CuGe2As3 (Cc)

The starting structure is a calculated one from the Alexandria database (agm005892754).

r2SCAN: meta-GGA DFT (our DFT code), gave the structure
HSE06: hybrid DFT (VASP), at the r2SCAN geometry
PBEsol: plane-wave DFT (our DFT code), relaxed for itself
PET-OMAD-S: machine-learned potential, relaxed for itself

Computing times, on virtual CPUs of a shared AMD EPYC server
Method | k-points | One run
r2SCAN (our DFT code) | 5×5×4 | 2.7 min on 1 CPU
PBEsol (our DFT code) | 5×5×4 | 1.9 min on 1 CPU
r2SCAN+D3(BJ)-ATM+SOC (our DFT code) | 5×5×4 | 2 min on 4 CPUs
HSEsol (our DFT code) | 3×3×3 | 1.7 min on 2 CPUs
HSE06 (our DFT code) | 3×3×3 | 2 min on 2 CPUs
HSE06 (VASP) | 3×3×2 | not given
PET-OMAD-S | n/a | under 1 s on 1 CPU
One run is the wall time to compute the 12-atom cell from scratch, at fixed geometry with those k-points, plus any analysis of its bands, orbitals and charges, which differs between methods. Semilocal runs correct the energies, forces and stresses of HSEsol (our DFT code) and HSE06 (our DFT code) for a coarse k-mesh, and a single run's time leaves them out.

Property | Method and value
Band gap (eV) | r2SCAN gives 0.00, HSE06 gives 0.16, PBEsol gives 0.00
Formation energy (eV/atom) | r2SCAN gives −0.069, PBEsol gives −0.013, PET-OMAD-S gives −0.017
Volume per atom (Å³) | r2SCAN gives 21.96, PBEsol gives 21.82, PET-OMAD-S gives 21.82
Bulk modulus (GPa) | PBEsol gives 72, PET-OMAD-S gives 68
Shear modulus (GPa) | PBEsol gives 35, PET-OMAD-S gives 31
Debye temperature from elasticity (K) | PBEsol gives 301, PET-OMAD-S gives 285
Highest TO phonon at Γ (cm⁻¹) | PBEsol gives 271, PET-OMAD-S gives 271

It has no band gap in r2SCAN.

At 0 K, PBEsol finds no imaginary vibration at the zone centre.

The crystal is monoclinic (Cc). Its primitive cell in POSCAR format:
CuGe2As3
1.0
3.4218 -5.943 0.0057
3.4218 5.943 0.0057
-2.2693 0 6.4765
Cu Ge As
2 4 6
Direct
0.918 0.0849 0.0013
0.0849 0.918 0.5013
0.753 0.2503 0.5103
0.2503 0.753 0.0103
0.6042 0.4398 0.0116
0.4398 0.6042 0.5116
0.285 0.4484 0.1293
0.4484 0.285 0.6293
0.132 0.6402 0.6262
0.6402 0.132 0.1262
0.9732 0.8178 0.1408
0.8178 0.9732 0.6408

Cu has 4 As at 2.34 to 2.36 Å; Ge has 4 As at 2.41 to 2.49 Å.